Crystal record: Eu5Ga2Al3Sn (P-6m2)

The starting structure is that of Ba5Al5Sn (P-6m2), with Ba replaced by Eu, and the Al on one of its sites replaced by Ga.

Method
VASP relaxed the atoms and the lattice in PBE+U, with PBE PAW potentials (Al, Ga_d, Sn_d, Eu), a 520 eV cutoff, Gaussian smearing of 0.1 eV, U = 6 eV on Eu f and 5×5×1 k-points along the computed cell's own vectors. The spins are collinear and spin–orbit coupling is left out, so no moment has an orbital part. An atom's moment is the part within a sphere round it, so the atoms' moments needn't add up to the cell's. In a test, a search of spin orders like the one below ended with antiparallel spins for three in four known antiferromagnets, and with parallel ones for seven in eight ferromagnets.

Computing times, on virtual CPUs of a shared Intel Xeon server
Method | k-points | Work | Runs | Total CPU time
PBE+U (VASP) | 5×5×1 | 1 cell of 22 atoms, relaxed | 9 | 40 h
A total includes any relaxation, mostly from another method's geometry, and further runs for band edges, spin states, other properties or references, whose cells and meshes can differ.

The PBE+U formation energy is against the pure elements, each relaxed by the same method, and has no fitted corrections. In a test on known compounds, such values lay typically 0.05 eV per atom from measured enthalpies, and over 0.18 in one case of ten. It doesn't show whether the crystal is stable against other compounds.

Structure
The crystal is hexagonal (P-6m2). Its 22-atom cell in POSCAR format:
Eu5Ga2Al3Sn
1.0
5.719 0 0
-2.8595 4.9528 0
0 0 21.1889
Al Ga Sn Eu
6 4 2 10
Direct
0.9894 0.4947 0.25
0.5053 0.4947 0.25
0.5053 0.0106 0.25
0.9894 0.4947 0.75
0.5053 0.4947 0.75
0.5053 0.0106 0.75
0.3333 0.6667 0.3491
0.3333 0.6667 0.1509
0.3333 0.6667 0.8491
0.3333 0.6667 0.6509
0 0 0
0 0 0.5
0.6667 0.3333 0.4017
0.6667 0.3333 0.0983
0 0 0.3376
0 0 0.1624
0.3333 0.6667 0
0.6667 0.3333 0.9017
0.6667 0.3333 0.5983
0 0 0.8376
0 0 0.6624
0.3333 0.6667 0.5

Spin moments in μB, in the same order of atoms:
PBE+U: 0.00 0.00 0.00 0.00 0.00 0.00 −0.02 0.02 0.02 −0.02 0.08 −0.08 6.77 −6.77 6.74 −6.74 −6.73 −6.77 6.77 −6.74 6.74 6.73

Results
Net spin moment of the 22-atom cell: PBE+U gives 0.00 μB
Formation energy: PBE+U gives −0.477 eV/atom
Volume: PBE+U gives 27.28 Å³ per atom

In PBE+U the state given has antiparallel spins that cancel, and no gap or one of under 0.1 eV. Its spins started with sizes of 7 μB on Eu. The cell was doubled to hold this order. The crystal was first relaxed from a start with parallel spins, and two other patterns of signs were then tried at that geometry. The lower lay 2 meV per atom of Eu below the first state, so it was relaxed in its turn and is the one given. The first had parallel spins, with a net moment of 70.91 μB for this cell. So small a difference leaves the true order open. The relaxation kept the symmetry of the atoms and their starting spins. Any distortions of under 0.02 Å were then averaged out.